Crystal record: Rb2Ni3Ge5O14 (P-1)

The starting structure is that of K2Cu3Ge5O14 (P-1), with Cu replaced by Ni, and K replaced by Rb.

VASP relaxed the atoms and the lattice in PBE+U, with PBE PAW potentials (O, Ni_pv, Ge_d, Rb_sv), a 520 eV cutoff, Gaussian smearing of 0.05 eV, U = 6.2 eV on Ni d and 4×3×3 k-points along the computed cell's own vectors. r2SCAN was run once at that geometry, with no U, from the same starting spins. The spins are collinear and spin–orbit coupling is left out, so no moment has an orbital part. An atom's moment is the part within a sphere round it, so the atoms' moments needn't add up to the cell's. In a test, such moments on V to Ni lay typically 0.2 to 0.4 μB from measured ordered moments. In a test, a search of spin orders like the one below ended with antiparallel spins for three in four known antiferromagnets, and with parallel ones for seven in eight ferromagnets.

Computing times, on virtual CPUs of a shared Intel Xeon server
Method | k-points | Work | Runs | Total CPU time
PBE+U (VASP) | 4×3×3 | 1 cell of 24 atoms, relaxed | 4 | 4.2 h
r2SCAN (VASP) | 4×3×3 | 1 cell of 24 atoms, fixed geometry | 1 | 92 min
A total includes any relaxation, mostly from another method's geometry, and further runs for band edges, spin states, other properties or references, whose cells and meshes can differ.

The PBE+U formation energy is against the pure elements, each relaxed by the same method but with no U on Ni. It includes the fitted corrections of Wang et al. (2021) that the Materials Project uses: −0.687 eV for each O and −2.541 eV for each Ni. In a test on known compounds, such values lay typically 0.05 eV per atom from measured enthalpies, and over 0.18 in one case of ten. It doesn't show whether the crystal is stable against other compounds.

The crystal is triclinic (P-1). Its 24-atom cell in extended XYZ format, in Å:
24
Lattice="6.0494 -0.3524 -0.2585 0.8808 7.0832 -0.2333 2.1356 0.4582 7.5234" pbc="T T T"
O 6.61 1.516 3.059
O 3.869 5.856 1.38
O 2.36 3.585 1.832
O 1.715 1.151 0.722
O 5.598 5.938 3.87
O 2.13 1.543 5.756
O 3.468 1.251 3.162
O 2.455 5.673 3.972
O 6.935 5.646 1.275
O 7.351 6.038 6.309
O 5.197 1.333 5.651
O 6.706 3.604 5.199
O 4.487 0.658 0.527
O 4.578 6.531 6.504
Ni 3.52 0.306 4.93
Ni 0 0 0
Ni 5.545 6.883 2.102
Ge 2.368 5.35 2.177
Ge 6.698 1.839 4.855
Ge 6.982 5.319 4.732
Ge 2.084 1.87 2.3
Ge 3.025 -0.176 -0.129
Rb 5.183 3.346 0.941
Rb 3.883 3.843 6.091

Spin moments in μB, in the same order of atoms:
PBE+U: 0.01 0.03 0.01 0.02 0.05 0.05 0.05 0.01 0.05 0.02 0.03 0.01 0.06 0.06 1.79 1.79 1.79 0.01 0.01 0.01 0.01 0.00 0.00 0.00
r2SCAN: 0.02 0.05 0.01 0.04 0.08 0.08 0.08 0.02 0.08 0.04 0.05 0.01 0.10 0.10 1.68 1.69 1.68 0.02 0.02 0.01 0.01 0.00 0.00 0.00

Net spin moment of the 24-atom cell: PBE+U gives 6.00 μB, r2SCAN gives 6.00 μB
Formation energy: PBE+U gives −1.923 eV/atom
Volume: PBE+U gives 13.72 Å³ per atom

In PBE+U the state given has parallel spins, and a gap at the computed k-points. Its spins started with sizes of 3 μB on Ni. The crystal was first relaxed from a start with parallel spins, and two other patterns of signs were then tried at that geometry. The first state is the one given. The nearest other had antiparallel spins that don't cancel, with a net moment of 2.00 μB for this cell, and lay within 1 meV per atom of Ni of it, above or below. So small a difference leaves the true order open. The relaxation kept the symmetry of the atoms and their starting spins. Any distortions of under 0.02 Å were then averaged out.